Relaxed structures: W2MoSe2Te4

In W2MoSe2Te4, one Mo atom in 4 was replaced by Fe or Nb. All runs used one cell of 36 atoms, in which the atoms and the lattice relaxed.

Fe substituting for Mo in W2MoSe2Te4 (P-6m2), 1 in 4, spin-polarized, relaxed in r2SCAN+rVV10:
{"group": "P-6m2", "cell": {"a": 6.942, "c": 21.38}, "sites": [["Fe", "1a", 0, 0, 0], ["Mo", "3j", 0.0003, 0.5001, 0], ["Se", "2h", "1/3", "2/3", 0.0749], ["Se", "6n", 0.3323, 0.1661, 0.0736], ["Te", "2g", 0, 0, 0.23], ["Te", "2g", 0, 0, 0.4008], ["Te", "6n", 0.0001, 0.5001, 0.2298], ["Te", "6n", 0.5, 0.0001, 0.4009], ["W", "2h", "1/3", "2/3", 0.3155], ["W", "6n", 0.3337, 0.1669, 0.3154]]}

Fe substituting for Mo in W2MoSe2Te4 (P-6m2), 1 in 4, spin-polarized, relaxed in rVV10:
{"group": "P-6m2", "cell": {"a": 7.05, "c": 21.255}, "sites": [["Fe", "1a", 0, 0, 0], ["Mo", "3j", 0.0034, 0.5017, 0], ["Se", "2h", "1/3", "2/3", 0.0774], ["Se", "6n", 0.325, 0.1625, 0.0738], ["Te", "2g", 0, 0, 0.2287], ["Te", "2g", 0, 0, 0.4036], ["Te", "6n", 0.0002, 0.5001, 0.4035], ["Te", "6n", 0.5002, 0.0005, 0.2284], ["W", "2h", "1/3", "2/3", 0.3159], ["W", "6n", 0.3333, 0.1666, 0.316]]}

Nb substituting for Mo in W2MoSe2Te4 (P-6m2), 1 in 4, spin-polarized, relaxed in r2SCAN+rVV10:
{"group": "P-6m2", "cell": {"a": 6.946, "c": 21.356}, "sites": [["Mo", "3j", 0.5006, 0.0012, 0], ["Nb", "1a", 0, 0, 0], ["Se", "2h", "1/3", "2/3", 0.0744], ["Se", "6n", 0.3382, 0.1691, 0.0758], ["Te", "2g", 0, 0, 0.2295], ["Te", "2g", 0, 0, 0.4006], ["Te", "6n", 0.0001, 0.5001, 0.2295], ["Te", "6n", 0.5, 0.0001, 0.4007], ["W", "2h", "1/3", "2/3", 0.3152], ["W", "6n", 0.3335, 0.1668, 0.3151]]}

Nb substituting for Mo in W2MoSe2Te4 (P-6m2), 1 in 4, spin-polarized, relaxed in rVV10 (doubtful):
{"group": "P-6m2", "cell": {"a": 7.051, "c": 21.345}, "sites": [["Mo", "3j", 0.5005, 0.0011, 0], ["Nb", "1a", 0, 0, 0], ["Se", "2h", "1/3", "2/3", 0.076], ["Se", "6n", 0.3377, 0.1688, 0.0773], ["Te", "2g", 0, 0, 0.2293], ["Te", "2g", 0, 0, 0.4036], ["Te", "6n", 0.0002, 0.5001, 0.2292], ["Te", "6n", 0.5, 0.0001, 0.4038], ["W", "2h", "1/3", "2/3", 0.3167], ["W", "6n", 0.3336, 0.1668, 0.3166]]}
